Relaxed structures: Zr3HfO8

One point defect at a time was put into Zr3HfO8: O vacancy (site 1 of 6); O vacancy (site 2 of 6); Hf interstitial. The perfect cell has 24 atoms. Its lattice was held, and the atoms relaxed.

Zr3HfO8 (Pmm2), relaxed in PBEsol (VASP):
{"group": "Pmm2", "cell": {"a": 3.579, "b": 7.155, "c": 5.165}, "sites": [["Hf", "1c", 0.5, 0, 0.4988], ["O", "1a", 0, 0, 0.3004], ["O", "1a", 0, 0, 0.7955], ["O", "1b", 0, 0.5, 0.297], ["O", "1b", 0, 0.5, 0.7976], ["O", "2h", 0.5, 0.2473, 0.2035], ["O", "2h", 0.5, 0.2484, 0.7013], ["Zr", "1d", 0.5, 0.5, 0.501], ["Zr", "2g", 0, 0.249, 0]]}

A neutral O vacancy (site 1 of 6) in Zr3HfO8 (Pmm2), 24-atom cell, relaxed in PBEsol (VASP):
23
Lattice="-3.5785 0 -5.1648 3.5785 0 -5.1648 0 -7.1553 0" pbc="T T T"
O 0 -3.578 -8.802
Hf -1.729 0 -7.784
Hf 1.729 0 -7.784
Zr -1.782 -3.578 -7.72
Zr 1.782 -3.578 -7.72
O -1.772 -5.373 -6.711
O 1.772 -5.373 -6.711
O -1.772 -1.782 -6.711
O 1.772 -1.782 -6.711
O 0 0 -6.287
O 0 -3.578 -6.191
Zr 0 -5.394 -5.156
Zr 0 -1.761 -5.156
O -1.81 -5.47 -4.111
O 1.81 -5.47 -4.111
O -1.81 -1.685 -4.111
O 1.81 -1.685 -4.111
O 0 -3.578 -3.647
O 0 0 -3.592
O 0 -3.578 -1.072
O 0 0 -0.963
Zr 0 -5.372 -0.009
Zr 0 -1.783 -0.009

A neutral O vacancy (site 2 of 6) in Zr3HfO8 (Pmm2), 24-atom cell, relaxed in PBEsol (VASP):
23
Lattice="-3.5785 0 -5.1648 3.5785 0 -5.1648 0 -7.1553 0" pbc="T T T"
Zr 0 -5.373 -10.301
Zr 0 -1.783 -10.301
O 0 -3.578 -8.799
O 0 0 -8.708
Zr -1.777 -3.578 -7.734
Zr 1.777 -3.578 -7.734
O -1.707 -5.411 -6.71
O 1.707 -5.411 -6.71
O -1.707 -1.744 -6.71
O 1.707 -1.744 -6.71
O 0 -3.578 -6.193
Zr 0 -5.422 -5.204
Zr 0 -1.734 -5.204
O -1.798 -5.384 -4.119
O 1.798 -5.384 -4.119
O -1.798 -1.772 -4.119
O 1.798 -1.772 -4.119
O 0 0 -3.691
O 0 -3.578 -3.564
Hf -1.764 0 -2.609
Hf 1.764 0 -2.609
O 0 0 -1.073
O 0 -3.578 -1.026

A neutral Hf interstitial in Zr3HfO8 (Pmm2), 24-atom cell, relaxed in PBEsol (VASP):
25
Lattice="-3.5785 0 -5.1648 3.5785 0 -5.1648 0 -7.1553 0" pbc="T T T"
O 0.012 -3.578 -9.073
O 0.002 0 -8.986
Hf -1.789 0 -7.641
Zr 1.789 -3.578 -7.534
O 1.789 -5.442 -6.483
O 1.789 -1.713 -6.483
O -0.002 0 -6.507
O -1.789 -5.359 -6.442
O -0.014 -3.578 -6.424
O -1.789 -1.796 -6.442
Zr 0.099 -5.496 -5.164
Zr 3.48 -5.496 -5.164
Hf -1.789 -3.578 -5.164
Zr 0.099 -1.659 -5.164
Zr 3.48 -1.659 -5.164
O -1.789 -5.357 -3.883
O -0.012 -3.578 -3.908
O -1.789 -1.798 -3.883
O 1.789 -5.443 -3.843
O 1.789 -1.712 -3.843
O -0.002 0 -3.822
Zr 1.789 -3.578 -2.795
Hf -1.789 0 -2.686
O 0.014 -3.578 -1.26
O 0.002 0 -1.342
